Relaxed structures: VW2CN2

Films of VW2CN2 with (11-20) faces were cut to different thicknesses. Each has the bulk's composition, and bare surfaces. Indices refer to the conventional cell of the ordered crystal (P-6m2). The in-plane lattice was held at the bulk's, and all atoms relaxed.

VW2CN2 (P-6m2), relaxed in r2SCAN+SOC:
{"group": "P-6m2", "cell": {"a": 2.854, "c": 8.282}, "sites": [["C", "1f", "2/3", "1/3", 0.5], ["N", "2i", "2/3", "1/3", 0.1604], ["V", "1a", 0, 0, 0], ["W", "2g", 0, 0, 0.3295]]}

The (11-20) surface of VW2CN2 (P-6m2), 4.3 Å film, relaxed in r2SCAN:
18
Lattice="8.278 0 0 0 4.9461 0 0 0 15.8417" pbc="T T F"
W 2.749 2.568 6.59
W 5.529 2.568 6.59
N 1.337 4.013 6.626
N 6.941 4.013 6.626
C 4.139 4.079 6.576
V 0 2.625 6.679
W 2.735 0.022 7.921
W 5.543 0.022 7.921
N 1.306 1.594 7.921
C 4.139 1.639 7.921
N 6.972 1.594 7.921
V 0 4.858 7.921
V 0 2.625 9.163
N 1.337 4.013 9.216
N 6.941 4.013 9.216
W 2.749 2.568 9.252
W 5.529 2.568 9.252
C 4.139 4.079 9.266

The (11-20) surface of VW2CN2 (P-6m2), 4.3 Å film, relaxed in PBEsol:
18
Lattice="8.2445 0 0 0 4.9219 0 0 0 15.8417" pbc="T T F"
W 2.732 2.555 6.596
W 5.513 2.555 6.596
N 1.328 3.995 6.635
N 6.917 3.995 6.635
C 4.122 4.059 6.582
V 0 2.601 6.691
W 2.718 0.02 7.921
W 5.526 0.02 7.921
N 1.303 1.592 7.921
C 4.122 1.634 7.921
N 6.942 1.592 7.921
V 0 4.842 7.921
V 0 2.601 9.151
W 2.732 2.555 9.246
W 5.513 2.555 9.246
N 1.328 3.995 9.207
N 6.917 3.995 9.207
C 4.122 4.059 9.26

The (11-20) surface of VW2CN2 (P-6m2), 5.7 Å film, relaxed in r2SCAN:
24
Lattice="8.278 0 0 0 4.9461 0 0 0 17.2626" pbc="T T F"
C 4.139 4.076 6.549
W 2.748 2.579 6.593
W 5.53 2.579 6.593
N 1.322 4.005 6.648
N 6.956 4.005 6.648
V 0 2.619 6.714
W 2.73 0.01 7.877
W 5.548 0.01 7.877
N 1.322 1.614 7.889
C 4.139 1.648 7.901
N 6.956 1.614 7.889
V 0 4.917 7.918
V 0 2.444 9.345
W 2.73 2.483 9.385
W 5.548 2.483 9.385
N 1.322 4.087 9.374
C 4.139 4.121 9.362
N 6.956 4.087 9.374
V 0 0.146 10.548
N 1.322 1.532 10.614
N 6.956 1.532 10.614
W 2.748 0.106 10.669
W 5.53 0.106 10.669
C 4.139 1.603 10.714

The (11-20) surface of VW2CN2 (P-6m2), 5.7 Å film, relaxed in PBEsol:
24
Lattice="8.2445 0 0 0 4.9219 0 0 0 17.2626" pbc="T T F"
W 2.73 2.562 6.602
W 5.515 2.562 6.602
C 4.122 4.054 6.555
V 0 2.594 6.724
N 1.313 3.986 6.656
N 6.932 3.986 6.656
W 2.715 0.013 7.879
W 5.53 0.013 7.879
N 1.313 1.612 7.904
C 4.122 1.648 7.914
N 6.931 1.612 7.904
V 0 4.893 7.917
V 0 2.432 9.345
C 4.122 4.109 9.349
W 2.715 2.474 9.384
W 5.53 2.474 9.384
N 1.313 4.073 9.358
N 6.931 4.073 9.358
V 0 0.133 10.539
N 1.313 1.525 10.606
N 6.932 1.525 10.606
W 2.73 0.101 10.66
W 5.515 0.101 10.66
C 4.122 1.593 10.707

The (11-20) surface of VW2CN2 (P-6m2), 7.1 Å film, relaxed in r2SCAN:
30
Lattice="8.278 0 0 0 4.9461 0 0 0 18.6835" pbc="T T F"
C 4.139 4.058 6.55
W 2.74 2.572 6.565
W 5.538 2.572 6.565
N 1.325 4 6.647
N 6.953 4 6.647
V 0 2.615 6.714
W 2.736 0.019 7.877
W 5.542 0.019 7.877
N 1.328 1.622 7.921
N 6.95 1.622 7.921
C 4.139 1.651 7.898
V 0 4.923 7.931
V 0 2.467 9.342
W 2.728 2.468 9.342
W 5.55 2.468 9.342
N 1.329 4.124 9.342
C 4.139 4.14 9.342
N 6.949 4.124 9.342
W 2.736 0.019 10.806
W 5.542 0.019 10.806
N 1.328 1.622 10.762
N 6.95 1.622 10.762
C 4.139 1.651 10.786
V 0 4.923 10.752
V 0 2.615 11.969
N 1.325 4 12.036
N 6.953 4 12.036
W 2.74 2.572 12.119
W 5.538 2.572 12.119
C 4.139 4.058 12.134

The (11-20) surface of VW2CN2 (P-6m2), 7.1 Å film, relaxed in PBEsol:
30
Lattice="8.2445 0 0 0 4.9219 0 0 0 18.6835" pbc="T T F"
W 2.721 2.554 6.577
W 5.524 2.554 6.577
C 4.122 4.037 6.56
V 0 2.589 6.724
N 1.314 3.982 6.661
N 6.93 3.982 6.661
W 2.719 0.018 7.882
W 5.525 0.018 7.882
N 1.32 1.618 7.936
C 4.122 1.647 7.908
N 6.925 1.618 7.936
V 0 4.899 7.934
V 0 2.457 9.342
W 2.713 2.46 9.342
W 5.531 2.46 9.342
N 1.318 4.108 9.342
C 4.122 4.125 9.342
N 6.926 4.108 9.342
N 1.32 1.618 10.748
N 6.925 1.618 10.748
V 0 4.899 10.75
W 2.719 0.018 10.801
W 5.525 0.018 10.801
C 4.122 1.647 10.776
V 0 2.589 11.959
N 1.314 3.982 12.022
N 6.93 3.982 12.022
W 2.721 2.554 12.106
W 5.524 2.554 12.106
C 4.122 4.037 12.124

The (11-20) surface of VW2CN2 (P-6m2), 8.5 Å film, relaxed in r2SCAN:
36
Lattice="8.278 0 0 0 4.9461 0 0 0 20.1043" pbc="T T F"
C 4.139 4.054 6.528
W 2.73 2.569 6.57
W 5.548 2.569 6.57
N 1.321 4.001 6.64
N 6.957 4.001 6.64
V 0 2.603 6.716
W 2.734 0.021 7.853
W 5.544 0.021 7.853
N 1.324 1.627 7.939
N 6.954 1.627 7.939
C 4.139 1.653 7.901
V 0 4.923 7.928
C 4.139 4.136 9.321
V 0 2.466 9.367
W 2.728 2.474 9.351
W 5.55 2.474 9.351
N 1.331 4.121 9.351
N 6.947 4.121 9.351
V 0 4.939 10.738
W 2.728 0 10.753
W 5.55 0 10.753
N 1.331 1.648 10.753
N 6.947 1.648 10.753
C 4.139 1.663 10.783
V 0 2.45 12.176
N 1.324 4.1 12.165
C 4.139 4.126 12.204
N 6.954 4.1 12.165
W 2.734 2.494 12.251
W 5.544 2.494 12.251
V 0 0.13 13.388
W 2.73 0.096 13.535
W 5.548 0.096 13.535
N 1.321 1.528 13.465
N 6.957 1.528 13.465
C 4.139 1.581 13.576

The (11-20) surface of VW2CN2 (P-6m2), 8.5 Å film, relaxed in PBEsol:
36
Lattice="8.2445 0 0 0 4.9219 0 0 0 20.1043" pbc="T T F"
C 4.122 4.033 6.546
W 2.716 2.551 6.586
W 5.529 2.551 6.586
V 0 2.582 6.732
N 1.311 3.981 6.658
N 6.934 3.981 6.658
W 2.718 0.018 7.865
W 5.527 0.018 7.865
C 4.122 1.646 7.915
V 0 4.9 7.935
N 1.315 1.621 7.953
N 6.93 1.621 7.953
C 4.122 4.119 9.324
V 0 2.457 9.37
W 2.714 2.465 9.354
W 5.531 2.465 9.354
N 1.32 4.105 9.352
N 6.925 4.105 9.352
V 0 4.918 10.734
W 2.714 0.004 10.75
W 5.531 0.004 10.75
N 1.32 1.644 10.752
N 6.925 1.644 10.752
C 4.122 1.658 10.78
V 0 2.44 12.169
W 2.718 2.479 12.239
W 5.527 2.479 12.239
N 1.315 4.082 12.151
C 4.122 4.107 12.19
N 6.93 4.082 12.151
V 0 0.122 13.372
N 1.311 1.52 13.446
N 6.934 1.52 13.446
W 2.716 0.091 13.518
W 5.529 0.091 13.518
C 4.122 1.572 13.559

The (11-20) surface of VW2CN2 (P-6m2), 8.5 Å film, relaxed in r2SCAN+SOC:
36
Lattice="8.2824 0 0 0 4.9432 0 0 0 20.1043" pbc="T T F"
C 4.141 4.053 6.529
W 2.734 2.568 6.571
W 5.549 2.568 6.571
N 1.322 3.999 6.641
N 6.961 3.999 6.641
V 0 2.604 6.717
W 2.736 0.02 7.854
W 5.547 0.02 7.854
N 1.324 1.626 7.938
N 6.958 1.626 7.938
C 4.141 1.652 7.901
V 0 4.92 7.93
C 4.141 4.133 9.322
V 0 2.464 9.366
W 2.731 2.472 9.351
W 5.552 2.472 9.351
N 1.332 4.119 9.352
N 6.951 4.119 9.352
V 0 4.936 10.739
W 2.731 0 10.754
W 5.552 0 10.754
N 1.332 1.647 10.752
N 6.951 1.647 10.752
C 4.141 1.661 10.782
V 0 2.449 12.175
N 1.324 4.098 12.167
C 4.141 4.124 12.203
N 6.958 4.098 12.167
W 2.736 2.492 12.251
W 5.547 2.492 12.251
V 0 0.133 13.387
W 2.734 0.096 13.534
W 5.549 0.096 13.534
N 1.322 1.527 13.463
N 6.961 1.527 13.463
C 4.141 1.582 13.576
